Computed properties of InMn2Rh3 (P4/mmm)

InMn2Rh3 was derived from MgMn2Rh3 (P4/mmm) by replacing Mg by In.

Method
Structure relaxed by r2SCAN in the program VASP. Also run on that structure: LAK (VASP). Relaxed separately: PBEsol (VASP) and the machine-learned potential PET-OMat-S.

Computing times, on virtual CPUs of a shared Intel Xeon server
Method | k-points | One run
r2SCAN (VASP) | 12×12×4 | not given
PBEsol (VASP) | 12×12×4 | not given
r2SCAN+SOC (VASP) | 12×12×4 | not given
MS1 (VASP) | 12×12×4 | not given
LAK (VASP) | 12×12×4 | not given
PET-OMat-S | n/a | under 1 s on 1 CPU
PBEsol+DMFT (w2dynamics) | 16×16×6 | 14 min on 8 CPUs
One run is the wall time to compute the 6-atom cell from scratch, at fixed geometry with those k-points, plus any analysis of its bands, orbitals and charges, which differs between methods. DMFT's k-points and times are for primitive cells, which can have fewer atoms, and one run covers its bands and all the iterations of its loop.

r2SCAN tends to overstate a metal's moments. The formation energy's elemental references include antiferromagnetic fcc Mn. Optical values are for the mean permittivity over polarisations, from direct transitions, broadened by 0.1 eV or more, and lack excitons, local fields and phonons. They have a k-mesh of their own (20×20×8), which can leave them a few per cent off. Free electrons have Gaussian fillings of 0.2 eV here, and an assumed damping of 0.1 eV. In tests on known metals, the reflectance of orange or red light was typically 5 points off, but up to 30 in coloured ones such as copper and gold. In tests on known crystals, the index and extinction at 193 nm were typically 0.1 off, and at times 0.6. Bulk InMn2Rh3 was computed with parallel spins. At its relaxed geometry under PBEsol, the lower of two antiparallel starts ends within 15 meV per magnetic atom, so the true order is left open.

Structure
{"space_group": "P4/mmm (No. 123)", "abc_angstrom": [3.095, 3.095, 9.303], "angles": [90, 90, 90], "sites": [["In", "1a", 0, 0, 0], ["Mn", "2g", 0, 0, 0.3412], ["Rh", "1d", 0.5, 0.5, 0.5], ["Rh", "2h", 0.5, 0.5, 0.18]]}

Stability
At 0 K, PET-OMat-S finds no imaginary vibration in a supercell of 24 atoms.

Properties
Formation energy (eV/atom): r2SCAN gives −0.470, PBEsol gives −0.200, PET-OMat-S gives −0.267
Spin moment per atom (μB): r2SCAN gives 1.49, PBEsol gives 1.37, LAK gives 1.50
Volume per atom (Å³): r2SCAN gives 14.85, PBEsol gives 14.30, PET-OMat-S gives 15.01
Reflectance at 589 nm (%): r2SCAN gives 53.5, PBEsol gives 54.6, LAK gives 51.7
Refractive index at 589 nm: r2SCAN gives 2.70, PBEsol gives 3.19, LAK gives 2.88
Extinction coefficient at 193 nm: r2SCAN gives 1.77, PBEsol gives 1.83, LAK gives 1.93
Bulk modulus (GPa): PET-OMat-S gives 154

It has no band gap in r2SCAN, and the states at the Fermi level are mainly Rh d and Mn d. Dynamical mean-field theory (PBEsol+DMFT in w2dynamics; U = 6 eV and J = 0.76 eV on Mn d; U = 4.5 eV and J = 0.67 eV on Rh d) describes the paramagnet at 600 K. Such results depend on U and J. The paramagnet is a bad metal, in which d electrons of Mn scatter too strongly to form quasiparticles, so it has no mass enhancement. It has unscreened d moments of up to 3.9 μB.